Relaxed structures: Ca4TeSI2

In Ca4TeSI2, a fraction x of the I atoms was replaced by Br. Every composition used one cell of 8 atoms with 2 of these sites, and the atoms and the lattice relaxed.

Ca4TeSI2 (P2/m), relaxed in optPBE-vdW (VASP):
{"group": "P2/m", "cell": {"a": 7.616, "b": 4.348, "c": 7.795, "beta": 108.68}, "sites": [["Ca", "2m", 0.291, 0, 0.8023], ["Ca", "2n", 0.2643, 0.5, 0.2115], ["I", "1f", 0, 0.5, 0.5], ["I", "1g", 0.5, 0, 0.5], ["S", "1e", 0.5, 0.5, 0], ["Te", "1a", 0, 0, 0]]}

Ca4TeSI2 (P2/m), relaxed in r2SCAN+D3(BJ)-ATM+SOC (our DFT code):
{"group": "P2/m", "cell": {"a": 7.537, "b": 4.302, "c": 7.683, "beta": 108.74}, "sites": [["Ca", "2m", 0.2902, 0, 0.8006], ["Ca", "2n", 0.2644, 0.5, 0.2132], ["I", "1f", 0, 0.5, 0.5], ["I", "1g", 0.5, 0, 0.5], ["S", "1e", 0.5, 0.5, 0], ["Te", "1a", 0, 0, 0]]}

Ca4TeSI2 (P2/m), relaxed in LDA (CP2K):
{"group": "P2/m", "cell": {"a": 7.402, "b": 4.235, "c": 7.582, "beta": 108.73}, "sites": [["Ca", "2m", 0.2888, 0, 0.799], ["Ca", "2n", 0.2638, 0.5, 0.2138], ["I", "1f", 0, 0.5, 0.5], ["I", "1g", 0.5, 0, 0.5], ["S", "1e", 0.5, 0.5, 0], ["Te", "1a", 0, 0, 0]]}

Ca4TeSIBr (P2/m), relaxed in PBEsol (our DFT code):
{"group": "P2/m", "cell": {"a": 7.438, "b": 4.238, "c": 7.475, "beta": 109.2}, "sites": [["Br", "1f", 0, 0.5, 0.5], ["Ca", "2m", 0.2822, 0, 0.7898], ["Ca", "2n", 0.2648, 0.5, 0.22], ["I", "1g", 0.5, 0, 0.5], ["S", "1e", 0.5, 0.5, 0], ["Te", "1a", 0, 0, 0]]}

Ca4TeSIBr (P2/m), relaxed in optPBE-vdW (VASP):
{"group": "P2/m", "cell": {"a": 7.568, "b": 4.322, "c": 7.648, "beta": 109.23}, "sites": [["Br", "1f", 0, 0.5, 0.5], ["Ca", "2m", 0.2833, 0, 0.7925], ["Ca", "2n", 0.2645, 0.5, 0.2169], ["I", "1g", 0.5, 0, 0.5], ["S", "1e", 0.5, 0.5, 0], ["Te", "1a", 0, 0, 0]]}

Ca4TeSIBr (P2/m), relaxed in r2SCAN+D3(BJ)-ATM+SOC (our DFT code):
{"group": "P2/m", "cell": {"a": 7.483, "b": 4.272, "c": 7.533, "beta": 109.22}, "sites": [["Br", "1f", 0, 0.5, 0.5], ["Ca", "2m", 0.2828, 0, 0.7911], ["Ca", "2n", 0.2645, 0.5, 0.2188], ["I", "1g", 0.5, 0, 0.5], ["S", "1e", 0.5, 0.5, 0], ["Te", "1a", 0, 0, 0]]}

Ca4TeSIBr (P2/m), relaxed in HSE06 (our DFT code):
{"group": "P2/m", "cell": {"a": 7.542, "b": 4.299, "c": 7.631, "beta": 109.13}, "sites": [["Br", "1f", 0, 0.5, 0.5], ["Ca", "2m", 0.2859, 0, 0.7953], ["Ca", "2n", 0.2657, 0.5, 0.2159], ["I", "1g", 0.5, 0, 0.5], ["S", "1e", 0.5, 0.5, 0], ["Te", "1a", 0, 0, 0]]}

Ca4TeSIBr (P2/m), relaxed in LDA (CP2K):
{"group": "P2/m", "cell": {"a": 7.358, "b": 4.208, "c": 7.461, "beta": 109.18}, "sites": [["Br", "1f", 0, 0.5, 0.5], ["Ca", "2m", 0.282, 0, 0.7906], ["Ca", "2n", 0.264, 0.5, 0.2183], ["I", "1g", 0.5, 0, 0.5], ["S", "1e", 0.5, 0.5, 0], ["Te", "1a", 0, 0, 0]]}

Ca4TeSBr2 (P2/m), relaxed in PBEsol (our DFT code):
{"group": "P2/m", "cell": {"a": 7.197, "b": 4.196, "c": 7.389, "beta": 109.65}, "sites": [["Br", "1e", 0.5, 0.5, 0], ["Br", "1g", 0.5, 0, 0.5], ["Ca", "2m", 0.2221, 0, 0.7187], ["Ca", "2n", 0.2372, 0.5, 0.2723], ["S", "1f", 0, 0.5, 0.5], ["Te", "1a", 0, 0, 0]]}

Ca4TeSBr2 (P2/m), relaxed in optPBE-vdW (VASP):
{"group": "P2/m", "cell": {"a": 7.365, "b": 4.285, "c": 7.526, "beta": 109.65}, "sites": [["Br", "1e", 0.5, 0.5, 0], ["Br", "1g", 0.5, 0, 0.5], ["Ca", "2m", 0.2192, 0, 0.7177], ["Ca", "2n", 0.2344, 0.5, 0.2714], ["S", "1f", 0, 0.5, 0.5], ["Te", "1a", 0, 0, 0]]}

Ca4TeSBr2 (P2/m), relaxed in r2SCAN+D3(BJ)-ATM+SOC (our DFT code):
{"group": "P2/m", "cell": {"a": 7.248, "b": 4.221, "c": 7.419, "beta": 109.63}, "sites": [["Br", "1e", 0.5, 0.5, 0], ["Br", "1g", 0.5, 0, 0.5], ["Ca", "2m", 0.221, 0, 0.7179], ["Ca", "2n", 0.2361, 0.5, 0.272], ["S", "1f", 0, 0.5, 0.5], ["Te", "1a", 0, 0, 0]]}

Ca4TeSBr2 (P2/m), relaxed in HSE06 (our DFT code):
{"group": "P2/m", "cell": {"a": 7.343, "b": 4.273, "c": 7.499, "beta": 109.61}, "sites": [["Br", "1e", 0.5, 0.5, 0], ["Br", "1g", 0.5, 0, 0.5], ["Ca", "2m", 0.2179, 0, 0.7165], ["Ca", "2n", 0.2337, 0.5, 0.2718], ["S", "1f", 0, 0.5, 0.5], ["Te", "1a", 0, 0, 0]]}

Ca4TeSBr2 (P2/m), relaxed in LDA (CP2K):
{"group": "P2/m", "cell": {"a": 7.259, "b": 4.172, "c": 7.298, "beta": 109.44}, "sites": [["Br", "1e", 0.5, 0.5, 0], ["Br", "1g", 0.5, 0, 0.5], ["Ca", "2m", 0.2174, 0, 0.7181], ["Ca", "2n", 0.2308, 0.5, 0.2689], ["S", "1f", 0, 0.5, 0.5], ["Te", "1a", 0, 0, 0]]}
